Relaxed structures: Ga4BP4Sb

The outermost plane of P on both faces of a (11-20) film of Ga4BP4Sb was replaced by N or As. The film has 40 atoms in its cell. They relaxed, at the in-plane lattice that an earlier step gave it.

A (11-20) film of Ga4BP4Sb, about 8 Å thick (on the ordered crystal's own axes), relaxed in PBEsol:
40
Lattice="15.9601 0 0 -0.9064 6.5252 0 0 0 18.7053" pbc="T T F"
Sb 0.581 5.761 5.834
P 10.24 0.32 6.246
P 13.114 2.977 6.205
P 6.491 4.201 6.266
Ga 15.366 3.549 6.612
Ga 12.435 0.84 6.866
Ga 8.695 4.706 6.918
P 3.617 1.465 6.973
Ga 5.864 2.131 7.096
B 2.359 6.05 7.253
Ga -0.852 6.357 8.015
Ga 9.472 1.164 8.316
Ga 12.335 3.803 8.271
Ga 5.629 5.094 8.283
P 9.973 3.466 8.421
P 12.778 6.116 8.376
P 7.131 0.832 8.493
Sb 0.692 2.286 8.472
P 3.236 4.823 8.49
B 2.95 2.573 8.555
P 3.689 1.561 10.215
P 6.677 4.095 10.212
Sb 0.239 5.549 10.234
B 2.497 5.835 10.151
P 10.426 0.203 10.285
P 13.231 2.853 10.329
Ga 12.788 0.541 10.434
Ga 6.082 1.831 10.423
Ga 9.018 4.427 10.389
Ga -0.399 3.094 10.69
B 2.812 2.788 11.453
Ga 5.411 5.394 11.609
P 3.164 4.728 11.733
Ga 9.148 1.443 11.787
Ga 11.982 4.102 11.84
Ga 15.819 0.287 12.094
P 6.945 0.938 12.44
P 9.786 3.583 12.459
P 12.661 6.239 12.501
Sb 1.034 2.499 12.871

A (11-20) film of Ga4BP4Sb, about 8 Å thick (on the ordered crystal's own axes), relaxed in r2SCAN:
40
Lattice="15.9601 0 0 -0.9064 6.5252 0 0 0 18.7053" pbc="T T F"
Sb 0.55 5.738 5.813
P 10.248 0.316 6.244
P 13.113 2.968 6.201
P 6.496 4.201 6.262
Ga 15.366 3.521 6.585
Ga 12.444 0.828 6.84
P 3.629 1.489 6.934
Ga 8.702 4.702 6.89
Ga 5.873 2.126 7.063
B 2.358 6.065 7.211
Ga -0.85 6.351 8.023
Ga 9.469 1.171 8.309
Ga 12.328 3.805 8.267
Ga 5.632 5.108 8.274
P 9.965 3.473 8.415
P 12.776 6.116 8.369
P 7.126 0.847 8.485
Sb 0.687 2.28 8.456
B 2.953 2.561 8.536
P 3.237 4.849 8.473
P 3.69 1.587 10.232
P 6.673 4.109 10.22
Sb 0.234 5.542 10.25
B 2.5 5.823 10.169
P 10.418 0.211 10.29
P 13.229 2.853 10.336
Ga 12.781 0.542 10.439
Ga 6.085 1.845 10.431
Ga 9.015 4.434 10.397
Ga -0.397 3.088 10.682
B 2.812 2.802 11.495
Ga 5.42 5.389 11.642
Ga 9.155 1.439 11.815
P 3.175 4.752 11.772
Ga 11.991 4.091 11.865
Ga 15.819 0.258 12.121
P 6.95 0.939 12.443
P 9.795 3.579 12.461
P 12.66 6.23 12.504
Sb 1.004 2.476 12.892

A (11-20) film of Ga4BP4Sb, about 8 Å thick (on the ordered crystal's own axes), with N for the outermost P, relaxed in PBEsol:
40
Lattice="15.9601 0 0 -0.9064 6.5252 0 0 0 20.0372" pbc="T T F"
Sb 2.047 0.125 6.541
Ga 14.315 2.453 6.589
N 12.77 2.12 7.644
N 6.724 4.326 7.638
N 9.331 6.512 7.643
P 3.758 1.682 7.721
Ga 6.074 2.579 7.678
Ga 12.065 0.402 7.846
Ga 8.571 4.805 7.82
B 2.712 6.276 7.962
Ga 0.114 0.205 8.835
Sb 0.664 2.818 8.859
P 12.899 5.728 8.874
P 7.117 1.014 9.012
Ga 9.467 1.114 8.994
P 9.978 3.406 9.024
Ga 12.42 3.369 9.014
Ga 5.702 5.254 8.999
B 2.962 2.811 9.22
P 3.32 4.991 9.235
P 3.773 1.728 10.802
B 2.509 6.073 10.817
P 10.431 0.143 11.013
Ga 12.874 0.107 11.023
Ga 6.155 1.992 11.038
P 6.664 4.277 11.026
Ga 9.014 4.377 11.043
P 13.353 2.465 11.163
Ga -0.339 3.468 11.203
Sb 0.211 6.081 11.178
B 3.165 3.014 12.075
Ga 9.024 1.543 12.218
Ga 11.612 3.664 12.191
P 3.305 4.944 12.316
N 7.177 1.064 12.4
N 9.784 3.249 12.394
N 12.317 5.382 12.393
Ga 5.621 5.841 12.36
Ga 13.862 5.716 13.448
Sb 1.593 3.387 13.497

A (11-20) film of Ga4BP4Sb, about 8 Å thick (on the ordered crystal's own axes), with N for the outermost P, relaxed in r2SCAN:
40
Lattice="15.9601 0 0 -0.9064 6.5252 0 0 0 20.0372" pbc="T T F"
Ga 14.009 2.722 6.347
Sb 2.176 0.112 6.439
N 12.735 2.146 7.603
N 6.747 4.298 7.644
N 9.353 6.494 7.635
P 3.801 1.667 7.691
Ga 6.099 2.552 7.653
Ga 12.081 0.413 7.811
Ga 8.589 4.791 7.797
B 2.755 6.255 7.922
Sb 0.675 2.774 8.793
Ga 0.09 0.206 8.932
P 12.887 5.733 8.881
P 7.136 0.992 8.995
Ga 9.475 1.092 8.98
P 9.969 3.386 9.025
Ga 12.395 3.369 9.003
Ga 5.723 5.231 8.997
B 2.975 2.769 9.194
P 3.338 4.986 9.226
P 3.791 1.724 10.811
B 2.522 6.032 10.843
P 10.423 0.123 11.012
Ga 12.848 0.106 11.035
Ga 6.176 1.968 11.04
P 6.682 4.255 11.042
Ga -0.363 3.469 11.105
Ga 9.022 4.355 11.058
P 13.341 2.47 11.156
Sb 0.222 6.037 11.244
B 3.208 2.993 12.115
Ga 9.042 1.528 12.24
Ga 11.628 3.675 12.227
P 3.348 4.93 12.346
N 7.2 1.035 12.393
N 9.807 3.232 12.402
N 12.282 5.408 12.434
Ga 5.646 5.815 12.384
Sb 1.723 3.374 13.598
Ga 13.556 5.984 13.69

A (11-20) film of Ga4BP4Sb, about 8 Å thick (on the ordered crystal's own axes), with As for the outermost P, relaxed in PBEsol:
40
Lattice="15.9601 0 0 -0.9064 6.5252 0 0 0 20.0372" pbc="T T F"
Sb 0.607 5.782 6.475
As 13.112 3.04 6.739
As 10.214 0.34 6.778
As 6.446 4.184 6.79
Ga 15.436 3.574 7.25
Ga 12.473 0.832 7.496
Ga 8.714 4.656 7.55
P 3.591 1.457 7.647
Ga 5.836 2.076 7.762
B 2.35 6.049 7.919
Ga -0.84 6.364 8.664
Ga 12.337 3.818 8.943
Ga 5.617 5.08 8.941
Ga 9.463 1.16 8.981
P 12.787 6.131 9.049
Sb 0.69 2.296 9.143
P 9.974 3.461 9.104
P 7.122 0.816 9.179
B 2.947 2.575 9.229
P 3.227 4.824 9.157
B 2.494 5.838 10.808
P 10.427 0.198 10.933
P 3.68 1.561 10.88
P 6.669 4.078 10.858
Sb 0.237 5.558 10.894
P 13.241 2.868 10.988
Ga 12.79 0.555 11.094
Ga 6.07 1.817 11.096
Ga 9.009 4.423 11.056
Ga -0.387 3.101 11.374
B 2.804 2.786 12.118
Ga 5.383 5.338 12.276
P 3.138 4.72 12.39
Ga 9.167 1.394 12.487
Ga 12.02 4.095 12.541
Ga 15.889 0.311 12.787
As 6.899 0.922 13.247
As 9.76 3.603 13.259
As 12.659 6.303 13.298
Sb 1.06 2.52 13.562

A (11-20) film of Ga4BP4Sb, about 8 Å thick (on the ordered crystal's own axes), with As for the outermost P, relaxed in r2SCAN:
40
Lattice="15.9601 0 0 -0.9064 6.5252 0 0 0 20.0372" pbc="T T F"
Sb 0.577 5.757 6.457
As 13.112 3.03 6.737
As 10.222 0.338 6.776
As 6.45 4.186 6.787
Ga 15.436 3.544 7.225
Ga 12.483 0.82 7.469
Ga 8.72 4.654 7.52
P 3.605 1.479 7.609
Ga 5.847 2.07 7.726
B 2.351 6.064 7.877
Ga -0.84 6.358 8.673
Ga 12.329 3.82 8.94
Ga 5.62 5.094 8.936
Ga 9.46 1.169 8.976
P 12.784 6.131 9.042
Sb 0.686 2.288 9.128
P 9.965 3.47 9.096
P 3.228 4.85 9.14
P 7.118 0.831 9.17
B 2.95 2.562 9.211
B 2.496 5.824 10.826
P 10.418 0.207 10.941
P 3.682 1.587 10.897
P 6.665 4.093 10.868
Sb 0.233 5.551 10.909
P 13.237 2.869 10.996
Ga 12.782 0.558 11.097
Ga 6.073 1.831 11.101
Ga 9.007 4.431 11.061
Ga -0.387 3.096 11.364
B 2.804 2.801 12.16
Ga 5.393 5.333 12.311
P 3.152 4.742 12.428
Ga 9.173 1.391 12.517
Ga 12.029 4.083 12.568
Ga 15.889 0.281 12.812
As 6.903 0.923 13.25
As 9.769 3.6 13.261
As 12.659 6.293 13.301
Sb 1.03 2.494 13.58
